Relaxed structures: SrTiO3

In SrTiO3, one Ti atom in 8 was replaced by Ag, Cd or Pb. All runs used one cell of 40 atoms, in which the atoms and the lattice relaxed.

Ag substituting for Ti in SrTiO3 (I4/mcm), 1 in 8, spin-polarized, relaxed in r2SCAN (our DFT code):
{"group": "I4/m", "cell": {"a": 7.833, "c": 15.711}, "sites": [["Ag", "2a", 0, 0, 0], ["O", "4e", 0, 0, 0.127], ["O", "4e", 0, 0, 0.3746], ["O", "8g", 0, 0.5, 0.1257], ["O", "8h", 0.0296, 0.7516, 0.5], ["O", "8h", 0.0353, 0.7394, 0], ["O", "16i", 0.0153, 0.2497, 0.2509], ["Sr", "16i", 0.2491, 0.2498, 0.1261], ["Ti", "2b", 0, 0, 0.5], ["Ti", "4c", 0, 0.5, 0], ["Ti", "4d", 0, 0.5, 0.25], ["Ti", "4e", 0, 0, 0.2526]]}

Ag substituting for Ti in SrTiO3 (I4/mcm), 1 in 8, spin-polarized, relaxed in PBEsol (our DFT code):
{"group": "I4/m", "cell": {"a": 7.79, "c": 15.663}, "sites": [["Ag", "2a", 0, 0, 0], ["O", "4e", 0, 0, 0.1273], ["O", "4e", 0, 0, 0.3746], ["O", "8g", 0, 0.5, 0.1256], ["O", "8h", 0.0335, 0.7515, 0.5], ["O", "8h", 0.0408, 0.7396, 0], ["O", "16i", 0.0211, 0.2498, 0.2511], ["Sr", "16i", 0.2495, 0.7496, 0.3738], ["Ti", "2b", 0, 0, 0.5], ["Ti", "4c", 0, 0.5, 0], ["Ti", "4d", 0, 0.5, 0.25], ["Ti", "4e", 0, 0, 0.252]]}

Ag substituting for Ti in SrTiO3 (I4/mcm), 1 in 8, spin-polarized, relaxed in BEEF-vdW (VASP):
{"group": "I4/m", "cell": {"a": 7.93, "c": 15.942}, "sites": [["Ag", "2a", 0, 0, 0], ["O", "4e", 0, 0, 0.1284], ["O", "4e", 0, 0, 0.3748], ["O", "8g", 0, 0.5, 0.1258], ["O", "8h", 0.0339, 0.7519, 0.5], ["O", "8h", 0.0418, 0.7374, 0], ["O", "16i", 0.017, 0.2498, 0.2514], ["Sr", "16i", 0.2489, 0.2499, 0.1265], ["Ti", "2b", 0, 0, 0.5], ["Ti", "4c", 0, 0.5, 0], ["Ti", "4d", 0, 0.5, 0.25], ["Ti", "4e", 0, 0, 0.253]]}

Ag substituting for Ti in SrTiO3 (I4/mcm), 1 in 8, spin-polarized, relaxed in r2SCAN+rVV10 (our DFT code):
{"group": "I4/m", "cell": {"a": 7.809, "c": 15.671}, "sites": [["Ag", "2a", 0, 0, 0], ["O", "4e", 0, 0, 0.127], ["O", "4e", 0, 0, 0.3746], ["O", "8g", 0, 0.5, 0.1257], ["O", "8h", 0.0299, 0.7515, 0.5], ["O", "8h", 0.0356, 0.7397, 0], ["O", "16i", 0.016, 0.2497, 0.2509], ["Sr", "16i", 0.2492, 0.2499, 0.126], ["Ti", "2b", 0, 0, 0.5], ["Ti", "4c", 0, 0.5, 0], ["Ti", "4d", 0, 0.5, 0.25], ["Ti", "4e", 0, 0, 0.2525]]}

Ag substituting for Ti in SrTiO3 (I4/mcm), 1 in 8, spin-polarized, relaxed in HSE06 (our DFT code):
{"group": "I4/m", "cell": {"a": 7.818, "c": 15.628}, "sites": [["Ag", "2a", 0, 0, 0], ["O", "4e", 0, 0, 0.1251], ["O", "4e", 0, 0, 0.3741], ["O", "8g", 0, 0.5, 0.1259], ["O", "8h", 0.0276, 0.7521, 0.5], ["O", "8h", 0.0321, 0.7388, 0], ["O", "16i", 0.0122, 0.2494, 0.2504], ["Sr", "16i", 0.249, 0.2492, 0.1258], ["Ti", "2b", 0, 0, 0.5], ["Ti", "4c", 0, 0.5, 0], ["Ti", "4d", 0, 0.5, 0.25], ["Ti", "4e", 0, 0, 0.2531]]}

Cd substituting for Ti in SrTiO3 (I4/mcm), 1 in 8, spin-polarized, relaxed in r2SCAN (our DFT code):
{"group": "I4/m", "cell": {"a": 7.839, "c": 15.944}, "sites": [["Cd", "2a", 0, 0, 0], ["O", "4e", 0, 0, 0.1373], ["O", "4e", 0, 0, 0.3783], ["O", "8g", 0, 0.5, 0.1256], ["O", "8h", 0.0365, 0.7505, 0.5], ["O", "8h", 0.0451, 0.7359, 0], ["O", "16i", 0.0139, 0.2515, 0.2546], ["Sr", "16i", 0.2486, 0.75, 0.3732], ["Ti", "2b", 0, 0, 0.5], ["Ti", "4c", 0, 0.5, 0], ["Ti", "4d", 0, 0.5, 0.25], ["Ti", "4e", 0, 0, 0.2514]]}

Cd substituting for Ti in SrTiO3 (I4/mcm), 1 in 8, spin-polarized, relaxed in BEEF-vdW (VASP) (doubtful):
{"group": "I4/m", "cell": {"a": 7.955, "c": 16.174}, "sites": [["Cd", "2a", 0, 0, 0], ["O", "4e", 0, 0, 0.139], ["O", "4e", 0, 0, 0.379], ["O", "8g", 0, 0.5, 0.1262], ["O", "8h", 0.0399, 0.751, 0.5], ["O", "8h", 0.0483, 0.7323, 0], ["O", "16i", 0.0125, 0.2516, 0.2554], ["Sr", "16i", 0.2486, 0.7509, 0.3737], ["Ti", "2b", 0, 0, 0.5], ["Ti", "4c", 0, 0.5, 0], ["Ti", "4d", 0, 0.5, 0.25], ["Ti", "4e", 0, 0, 0.2513]]}

Cd substituting for Ti in SrTiO3 (I4/mcm), 1 in 8, spin-polarized, relaxed in r2SCAN+rVV10 (our DFT code):
{"group": "I4/m", "cell": {"a": 7.815, "c": 15.894}, "sites": [["Cd", "2a", 0, 0, 0], ["O", "4e", 0, 0, 0.1369], ["O", "4e", 0, 0, 0.3781], ["O", "8g", 0, 0.5, 0.1256], ["O", "8h", 0.037, 0.7505, 0.5], ["O", "8h", 0.0454, 0.7362, 0], ["O", "16i", 0.0151, 0.2514, 0.2545], ["Sr", "16i", 0.2488, 0.7496, 0.3732], ["Ti", "2b", 0, 0, 0.5], ["Ti", "4c", 0, 0.5, 0], ["Ti", "4d", 0, 0.5, 0.25], ["Ti", "4e", 0, 0, 0.2515]]}

Pb substituting for Ti in SrTiO3 (I4/mcm), 1 in 8, relaxed in r2SCAN (our DFT code):
{"group": "I4/m", "cell": {"a": 7.852, "c": 15.886}, "sites": [["O", "4e", 0, 0, 0.133], ["O", "4e", 0, 0, 0.3762], ["O", "8g", 0, 0.5, 0.1256], ["O", "8h", 0.0399, 0.7508, 0.5], ["O", "8h", 0.0495, 0.7374, 0], ["O", "16i", 0.0132, 0.2503, 0.2528], ["Pb", "2a", 0, 0, 0], ["Sr", "16i", 0.2454, 0.7542, 0.3718], ["Ti", "2b", 0, 0, 0.5], ["Ti", "4c", 0, 0.5, 0], ["Ti", "4d", 0, 0.5, 0.25], ["Ti", "4e", 0, 0, 0.2519]]}

Pb substituting for Ti in SrTiO3 (I4/mcm), 1 in 8, relaxed in PBEsol (our DFT code):
{"group": "I4/m", "cell": {"a": 7.813, "c": 15.848}, "sites": [["O", "4e", 0, 0, 0.1333], ["O", "4e", 0, 0, 0.3763], ["O", "8g", 0, 0.5, 0.1256], ["O", "8h", 0.0436, 0.7507, 0.5], ["O", "8h", 0.0554, 0.7368, 0], ["O", "16i", 0.0181, 0.2504, 0.2531], ["Pb", "2a", 0, 0, 0], ["Sr", "16i", 0.2447, 0.7542, 0.3716], ["Ti", "2b", 0, 0, 0.5], ["Ti", "4c", 0, 0.5, 0], ["Ti", "4d", 0, 0.5, 0.25], ["Ti", "4e", 0, 0, 0.252]]}

Pb substituting for Ti in SrTiO3 (I4/mcm), 1 in 8, relaxed in BEEF-vdW (VASP):
{"group": "I4/m", "cell": {"a": 7.948, "c": 16.098}, "sites": [["O", "4e", 0, 0, 0.1335], ["O", "4e", 0, 0, 0.3763], ["O", "8g", 0, 0.5, 0.1257], ["O", "8h", 0.0414, 0.7507, 0.5], ["O", "8h", 0.0523, 0.7367, 0], ["O", "16i", 0.0146, 0.2504, 0.253], ["Pb", "2a", 0, 0, 0], ["Sr", "16i", 0.2447, 0.7547, 0.3717], ["Ti", "2b", 0, 0, 0.5], ["Ti", "4c", 0, 0.5, 0], ["Ti", "4d", 0, 0.5, 0.25], ["Ti", "4e", 0, 0, 0.2518]]}

Pb substituting for Ti in SrTiO3 (I4/mcm), 1 in 8, relaxed in r2SCAN+rVV10 (our DFT code):
{"group": "I4/m", "cell": {"a": 7.828, "c": 15.85}, "sites": [["O", "4e", 0, 0, 0.1329], ["O", "4e", 0, 0, 0.3762], ["O", "8g", 0, 0.5, 0.1256], ["O", "8h", 0.0408, 0.7508, 0.5], ["O", "8h", 0.0506, 0.7375, 0], ["O", "16i", 0.0139, 0.2503, 0.2527], ["Pb", "2a", 0, 0, 0], ["Sr", "16i", 0.2455, 0.7539, 0.3718], ["Ti", "2b", 0, 0, 0.5], ["Ti", "4c", 0, 0.5, 0], ["Ti", "4d", 0, 0.5, 0.25], ["Ti", "4e", 0, 0, 0.252]]}

Pb substituting for Ti in SrTiO3 (I4/mcm), 1 in 8, relaxed in HSE06 (our DFT code):
{"group": "I4/m", "cell": {"a": 7.832, "c": 15.821}, "sites": [["O", "4e", 0, 0, 0.1329], ["O", "4e", 0, 0, 0.3762], ["O", "8g", 0, 0.5, 0.1257], ["O", "8h", 0.038, 0.7509, 0.5], ["O", "8h", 0.0466, 0.7376, 0], ["O", "16i", 0.0113, 0.2503, 0.2527], ["Pb", "2a", 0, 0, 0], ["Sr", "16i", 0.2451, 0.2454, 0.372], ["Ti", "2b", 0, 0, 0.5], ["Ti", "4c", 0, 0.5, 0], ["Ti", "4d", 0, 0.5, 0.25], ["Ti", "4e", 0, 0, 0.2516]]}
